Relaxed structures: ZnSnO3

The amount of Co in ZnSnO3 was varied, by putting it in place of one Zn atom in cells of 70, 40 and 20 atoms. In each cell the atoms and the lattice relaxed.

Co substituting for Zn in ZnSnO3 (R-3), 7.14% Co, spin-polarized, relaxed in HSE06:
{"group": "R3", "cell": {"a": 14.004, "c": 14.117}, "sites": [["Co", "3a", 0, 0, 0.1389], ["O", "9b", 0.0062, 0.3472, 0.5858], ["O", "9b", 0.0137, 0.6742, 0.7474], ["O", "9b", 0.0339, 0.5639, 0.9191], ["O", "9b", 0.0401, 0.911, 0.7474], ["O", "9b", 0.0413, 0.8909, 0.0806], ["O", "9b", 0.0538, 0.5852, 0.2526], ["O", "9b", 0.0551, 0.5652, 0.5858], ["O", "9b", 0.0614, 0.9121, 0.4141], ["O", "9b", 0.1286, 0.0398, 0.2522], ["O", "9b", 0.1355, 0.3874, 0.0805], ["O", "9b", 0.1366, 0.3671, 0.4139], ["O", "9b", 0.149, 0.0613, 0.5858], ["O", "9b", 0.1505, 0.0414, 0.9191], ["O", "9b", 0.1565, 0.3884, 0.7474], ["Sn", "3a", 0, 0, 0.3508], ["Sn", "3a", 0, 0, 0.6505], ["Sn", "9b", 0.0476, 0.2381, 0.3169], ["Sn", "9b", 0.0477, 0.238, 0.0164], ["Sn", "9b", 0.1429, 0.7143, 0.3496], ["Sn", "9b", 0.1429, 0.7142, 0.6504], ["Zn", "3a", 0, 0, 0.8654], ["Zn", "9b", 0.0476, 0.238, 0.8016], ["Zn", "9b", 0.0477, 0.2382, 0.5319], ["Zn", "9b", 0.1427, 0.7144, 0.1349], ["Zn", "9b", 0.1427, 0.7143, 0.8648]]}

Co substituting for Zn in ZnSnO3 (R-3), 7.14% Co, spin-polarized, relaxed in PBEsol:
{"group": "R3", "cell": {"a": 14.046, "c": 14.017}, "sites": [["Co", "3a", 0, 0, 0.8592], ["O", "9b", 0.0069, 0.6815, 0.9176], ["O", "9b", 0.0141, 0.3406, 0.749], ["O", "9b", 0.0331, 0.469, 0.9182], ["O", "9b", 0.0402, 0.1272, 0.7503], ["O", "9b", 0.0402, 0.15, 0.0827], ["O", "9b", 0.0542, 0.4901, 0.5841], ["O", "9b", 0.0554, 0.47, 0.2519], ["O", "9b", 0.0619, 0.1502, 0.4157], ["O", "9b", 0.1289, 0.088, 0.2512], ["O", "9b", 0.1354, 0.7681, 0.4159], ["O", "9b", 0.136, 0.748, 0.0822], ["O", "9b", 0.1461, 0.1065, 0.918], ["O", "9b", 0.1504, 0.0887, 0.5848], ["O", "9b", 0.1571, 0.7689, 0.7481], ["Sn", "3a", 0, 0, 0.3508], ["Sn", "3a", 0, 0, 0.6472], ["Sn", "9b", 0.0473, 0.8092, 0.3157], ["Sn", "9b", 0.048, 0.8102, 0.0174], ["Sn", "9b", 0.143, 0.4286, 0.3516], ["Sn", "9b", 0.143, 0.4288, 0.6488], ["Zn", "3a", 0, 0, 0.1346], ["Zn", "9b", 0.0477, 0.8092, 0.5313], ["Zn", "9b", 0.0485, 0.8092, 0.8017], ["Zn", "9b", 0.1426, 0.4292, 0.8651], ["Zn", "9b", 0.1429, 0.4286, 0.135]]}

Co substituting for Zn in ZnSnO3 (R-3), 7.14% Co, spin-polarized, relaxed in r2SCAN:
{"group": "R3", "cell": {"a": 14.021, "c": 14.055}, "sites": [["Co", "3a", 0, 0, 0.139], ["O", "9b", 0.0068, 0.3472, 0.5851], ["O", "9b", 0.0138, 0.6738, 0.7481], ["O", "9b", 0.0338, 0.5644, 0.9184], ["O", "9b", 0.0405, 0.9115, 0.7481], ["O", "9b", 0.0407, 0.891, 0.0814], ["O", "9b", 0.0543, 0.5852, 0.2518], ["O", "9b", 0.0546, 0.5647, 0.5852], ["O", "9b", 0.0614, 0.9116, 0.4147], ["O", "9b", 0.1285, 0.0403, 0.2514], ["O", "9b", 0.136, 0.388, 0.0812], ["O", "9b", 0.1361, 0.3671, 0.4147], ["O", "9b", 0.1495, 0.0614, 0.5851], ["O", "9b", 0.15, 0.0408, 0.9184], ["O", "9b", 0.1565, 0.3879, 0.7481], ["Sn", "3a", 0, 0, 0.3513], ["Sn", "3a", 0, 0, 0.6498], ["Sn", "9b", 0.0476, 0.2381, 0.3162], ["Sn", "9b", 0.0477, 0.238, 0.0171], ["Sn", "9b", 0.1429, 0.7142, 0.3502], ["Sn", "9b", 0.143, 0.7143, 0.6498], ["Zn", "3a", 0, 0, 0.8651], ["Zn", "9b", 0.0475, 0.238, 0.8019], ["Zn", "9b", 0.0477, 0.2382, 0.5315], ["Zn", "9b", 0.1427, 0.7144, 0.1353], ["Zn", "9b", 0.1427, 0.7143, 0.8645]]}

Co substituting for Zn in ZnSnO3 (R-3), 12.5% Co, spin-polarized, relaxed in HSE06:
{"group": "R3", "cell": {"a": 10.586, "c": 14.114}, "sites": [["Co", "3a", 0, 0, 0.1388], ["O", "9b", 0.004, 0.6532, 0.7471], ["O", "9b", 0.0046, 0.1536, 0.7474], ["O", "9b", 0.0132, 0.1842, 0.0804], ["O", "9b", 0.0174, 0.8377, 0.5859], ["O", "9b", 0.0175, 0.3376, 0.5857], ["O", "9b", 0.1531, 0.1484, 0.2521], ["O", "9b", 0.162, 0.6798, 0.5856], ["O", "9b", 0.1708, 0.4869, 0.0807], ["Sn", "3a", 0, 0, 0.3507], ["Sn", "3a", 0, 0, 0.6505], ["Sn", "9b", 0.0002, 0.4999, 0.6502], ["Sn", "9b", 0.1667, 0.8332, 0.683], ["Zn", "3a", 0, 0, 0.8653], ["Zn", "9b", 0.1667, 0.8333, 0.1983], ["Zn", "9b", 0.1669, 0.3338, 0.4683]]}

Co substituting for Zn in ZnSnO3 (R-3), 12.5% Co, spin-polarized, relaxed in PBEsol:
{"group": "R3", "cell": {"a": 10.614, "c": 14.009}, "sites": [["Co", "3a", 0, 0, 0.14], ["O", "9b", 0.0022, 0.6515, 0.7484], ["O", "9b", 0.0037, 0.1527, 0.7491], ["O", "9b", 0.0142, 0.1815, 0.0817], ["O", "9b", 0.0172, 0.3362, 0.5845], ["O", "9b", 0.0174, 0.8364, 0.5847], ["O", "9b", 0.1512, 0.1476, 0.25], ["O", "9b", 0.1631, 0.6811, 0.5838], ["O", "9b", 0.1693, 0.4853, 0.0821], ["Sn", "3a", 0, 0, 0.3523], ["Sn", "3a", 0, 0, 0.6494], ["Sn", "9b", 0.0002, 0.5, 0.6487], ["Sn", "9b", 0.1667, 0.8328, 0.6846], ["Zn", "3a", 0, 0, 0.8655], ["Zn", "9b", 0.1665, 0.8329, 0.1981], ["Zn", "9b", 0.167, 0.334, 0.4687]]}

Co substituting for Zn in ZnSnO3 (R-3), 12.5% Co, spin-polarized, relaxed in r2SCAN:
{"group": "R3", "cell": {"a": 10.599, "c": 14.052}, "sites": [["Co", "3a", 0, 0, 0.1389], ["O", "9b", 0.0031, 0.6526, 0.7479], ["O", "9b", 0.0039, 0.1531, 0.7482], ["O", "9b", 0.0138, 0.1839, 0.0812], ["O", "9b", 0.0172, 0.837, 0.5852], ["O", "9b", 0.0173, 0.3368, 0.585], ["O", "9b", 0.1526, 0.1486, 0.2512], ["O", "9b", 0.1628, 0.6804, 0.5849], ["O", "9b", 0.1701, 0.4864, 0.0814], ["Sn", "3a", 0, 0, 0.3512], ["Sn", "3a", 0, 0, 0.6498], ["Sn", "9b", 0.0002, 0.4999, 0.6495], ["Sn", "9b", 0.1667, 0.8331, 0.6838], ["Zn", "3a", 0, 0, 0.865], ["Zn", "9b", 0.1667, 0.8332, 0.1979], ["Zn", "9b", 0.1668, 0.3338, 0.4687]]}

Co substituting for Zn in ZnSnO3 (R-3), 25% Co, spin-polarized, relaxed in HSE06:
20
Lattice="2.6463 4.5834 0 2.6463 -4.5834 0 0 -3.0556 -9.4068" pbc="T T T"
Sn 2.646 -4.583 -9.169
O 1.884 -2.931 -8.259
O 4.243 -1.487 -8.259
O 1.812 -0.166 -8.259
Zn 2.646 1.528 -7.486
Co 2.646 -1.528 -6.659
O 3.691 -3.095 -5.84
O 0.767 -1.649 -5.84
O 3.481 0.16 -5.84
Sn 2.646 -4.583 -4.939
Sn 2.646 1.528 -4.475
O 1.81 -3.219 -3.558
O 4.529 -1.407 -3.558
O 1.6 0.042 -3.558
Zn 2.646 -1.528 -2.81
Zn 2.646 -4.583 -1.916
O 3.478 -2.896 -1.133
O 1.046 -1.564 -1.133
O 3.415 -0.123 -1.133
Sn 2.646 1.528 -0.243

Co substituting for Zn in ZnSnO3 (R-3), 25% Co, spin-polarized, relaxed in PBEsol:
20
Lattice="2.6527 4.5947 0 2.6527 -4.5947 0 0 -3.0631 -9.3281" pbc="T T T"
Sn 2.653 -4.595 -9.065
O 1.885 -2.92 -8.157
O 4.239 -1.502 -8.157
O 1.834 -0.172 -8.157
Zn 2.653 1.532 -7.422
Co 2.653 -1.532 -6.62
O 3.694 -3.068 -5.816
O 0.802 -1.665 -5.816
O 3.462 0.138 -5.816
Sn 2.653 -4.595 -4.927
Sn 2.653 1.532 -4.42
O 1.827 -3.228 -3.512
O 4.535 -1.398 -3.512
O 1.596 0.032 -3.512
Zn 2.653 -1.532 -2.787
Zn 2.653 -4.595 -1.908
O 3.47 -2.904 -1.138
O 1.055 -1.553 -1.138
O 3.433 -0.137 -1.138
Sn 2.653 1.532 -0.263

Co substituting for Zn in ZnSnO3 (R-3), 25% Co, spin-polarized, relaxed in r2SCAN:
20
Lattice="2.6497 4.5894 0 2.6497 -4.5894 0 0 -3.0596 -9.3629" pbc="T T T"
Sn 2.65 -4.589 -9.116
O 1.881 -2.929 -8.209
O 4.246 -1.495 -8.209
O 1.822 -0.165 -8.209
Zn 2.65 1.53 -7.448
Co 2.65 -1.53 -6.63
O 3.697 -3.09 -5.825
O 0.775 -1.656 -5.825
O 3.477 0.157 -5.825
Sn 2.65 -4.589 -4.927
Sn 2.65 1.53 -4.445
O 1.819 -3.221 -3.532
O 4.53 -1.404 -3.532
O 1.6 0.036 -3.532
Zn 2.65 -1.53 -2.792
Zn 2.65 -4.589 -1.911
O 3.476 -2.901 -1.137
O 1.049 -1.56 -1.137
O 3.424 -0.129 -1.137
Sn 2.65 1.53 -0.251
